Relaxed structures: Ba2YAuO6

One point defect at a time was put into Ba2YAuO6: O vacancy; Y vacancy; Y-on-Au antisite. The perfect cell has 40 atoms. Its lattice was held, and the atoms relaxed.

Ba2YAuO6 (Fm-3m), relaxed in r2SCAN+rVV10:
{"group": "Fm-3m", "cell": {"a": 8.359}, "sites": [["Au", "4b", 0, 0, 0.5], ["Ba", "8c", 0.25, 0.25, 0.25], ["O", "24e", 0, 0, 0.2621], ["Y", "4a", 0, 0, 0]]}

A neutral O vacancy in Ba2YAuO6 (Fm-3m), 40-atom cell, relaxed in r2SCAN:
{"group": "P4mm", "cell": {"a": 8.388, "c": 8.388}, "sites": [["Au", "1a", 0, 0, 0.4976], ["Au", "1b", 0.5, 0.5, 0.528], ["Au", "2c", 0, 0.5, 0.996], ["Ba", "4d", 0.2423, 0.2423, 0.7471], ["Ba", "4d", 0.2564, 0.2564, 0.2514], ["O", "1a", 0, 0, 0.2623], ["O", "1a", 0, 0, 0.7373], ["O", "1b", 0.5, 0.5, 0.2365], ["O", "2c", 0, 0.5, 0.2362], ["O", "2c", 0, 0.5, 0.7609], ["O", "4e", 0, 0.2374, 0.4978], ["O", "4e", 0, 0.2621, 0.9978], ["O", "4f", 0.2383, 0.5, 0.9877], ["O", "4f", 0.2615, 0.5, 0.5202], ["Y", "1a", 0, 0, 0.0052], ["Y", "1b", 0.5, 0.5, 0.9985], ["Y", "2c", 0, 0.5, 0.5008]]}

A neutral O vacancy in Ba2YAuO6 (Fm-3m), 40-atom cell, relaxed in PBEsol:
{"group": "P4mm", "cell": {"a": 8.331, "c": 8.331}, "sites": [["Au", "1a", 0, 0, 0.4977], ["Au", "1b", 0.5, 0.5, 0.5281], ["Au", "2c", 0, 0.5, 0.996], ["Ba", "4d", 0.2423, 0.2423, 0.7467], ["Ba", "4d", 0.2566, 0.2566, 0.2513], ["O", "1a", 0, 0, 0.2618], ["O", "1a", 0, 0, 0.7377], ["O", "1b", 0.5, 0.5, 0.2374], ["O", "2c", 0, 0.5, 0.2366], ["O", "2c", 0, 0.5, 0.7604], ["O", "4e", 0, 0.2379, 0.4978], ["O", "4e", 0, 0.2616, 0.9977], ["O", "4f", 0.2388, 0.5, 0.9879], ["O", "4f", 0.2611, 0.5, 0.5207], ["Y", "1a", 0, 0, 0.0052], ["Y", "1b", 0.5, 0.5, 0.9975], ["Y", "2c", 0, 0.5, 0.5007]]}

A neutral O vacancy in Ba2YAuO6 (Fm-3m), 40-atom cell, relaxed in r2SCAN+rVV10:
{"group": "P4mm", "cell": {"a": 8.359, "c": 8.359}, "sites": [["Au", "1a", 0, 0, 0.4977], ["Au", "1b", 0.5, 0.5, 0.5285], ["Au", "2c", 0, 0.5, 0.996], ["Ba", "4d", 0.2425, 0.2425, 0.7472], ["Ba", "4d", 0.2564, 0.2564, 0.2514], ["O", "1a", 0, 0, 0.2622], ["O", "1a", 0, 0, 0.7375], ["O", "1b", 0.5, 0.5, 0.2372], ["O", "2c", 0, 0.5, 0.2362], ["O", "2c", 0, 0.5, 0.7607], ["O", "4e", 0, 0.2376, 0.4977], ["O", "4e", 0, 0.262, 0.9979], ["O", "4f", 0.2384, 0.5, 0.9877], ["O", "4f", 0.2614, 0.5, 0.5202], ["Y", "1a", 0, 0, 0.0051], ["Y", "1b", 0.5, 0.5, 0.9978], ["Y", "2c", 0, 0.5, 0.5005]]}

A neutral Y vacancy in Ba2YAuO6 (Fm-3m), 40-atom cell, spin-polarized, relaxed in r2SCAN:
{"group": "Pm-3m", "cell": {"a": 8.388}, "sites": [["Au", "1b", 0.5, 0.5, 0.5], ["Au", "3d", 0, 0, 0.5], ["Ba", "8g", 0.2431, 0.2431, 0.2431], ["O", "6e", 0, 0, 0.2674], ["O", "6f", 0.2624, 0.5, 0.5], ["O", "12h", 0, 0.2376, 0.5], ["Y", "3c", 0, 0.5, 0.5]]}

A neutral Y vacancy in Ba2YAuO6 (Fm-3m), 40-atom cell, spin-polarized, relaxed in PBEsol:
{"group": "Pm-3m", "cell": {"a": 8.331}, "sites": [["Au", "1b", 0.5, 0.5, 0.5], ["Au", "3d", 0, 0, 0.5], ["Ba", "8g", 0.2408, 0.2408, 0.2408], ["O", "6e", 0, 0, 0.2653], ["O", "6f", 0.2624, 0.5, 0.5], ["O", "12h", 0, 0.238, 0.5], ["Y", "3c", 0, 0.5, 0.5]]}

A neutral Y vacancy in Ba2YAuO6 (Fm-3m), 40-atom cell, spin-polarized, relaxed in r2SCAN+rVV10:
{"group": "Pm-3m", "cell": {"a": 8.359}, "sites": [["Au", "1b", 0.5, 0.5, 0.5], ["Au", "3d", 0, 0, 0.5], ["Ba", "8g", 0.2429, 0.2429, 0.2429], ["O", "6e", 0, 0, 0.2664], ["O", "6f", 0.2624, 0.5, 0.5], ["O", "12h", 0, 0.2377, 0.5], ["Y", "3c", 0, 0.5, 0.5]]}

A neutral Y-on-Au antisite in Ba2YAuO6 (Fm-3m), 40-atom cell, relaxed in r2SCAN:
40
Lattice="-8.3883 0 0 0 0 8.3883 0 8.3883 0" pbc="T T T"
O -8.331 2.2 0.005
O -4.134 6.407 0.032
O -6.192 8.333 0.04
O -1.98 4.137 0.213
O -4.145 0.039 1.981
O -8.181 4.204 1.976
Ba -6.297 6.326 2.049
Ba -2.069 6.339 2.044
Ba -6.317 2.093 2.068
Ba -2.09 2.078 2.081
O -4.471 4.146 2.076
O -0.05 8.383 2.193
O -2.08 4.508 3.956
O -6.417 0.266 4.146
Y -4.197 0.002 4.191
Au -0.002 0.002 4.191
O -0.262 1.977 4.181
O -3.852 2.081 4.218
Y -4.197 4.196 4.191
Y -0.002 4.196 4.191
O -4.541 6.312 4.163
O -8.131 6.415 4.2
O -1.977 8.127 4.235
O -6.313 3.884 4.425
O -8.343 0.009 6.188
Ba -6.324 2.053 6.338
Ba -2.096 2.066 6.332
O -3.922 4.246 6.305
Ba -6.303 6.315 6.3
Ba -2.076 6.3 6.313
O -0.212 4.188 6.406
O -4.248 8.354 6.4
O -6.413 4.256 8.168
O -2.201 0.059 8.341
O -4.259 1.986 8.349
Au -4.197 0.002 8.385
Y -0.002 0.002 8.385
Y -4.197 4.196 8.385
Au -0.002 4.196 8.385
O -0.062 6.193 8.376
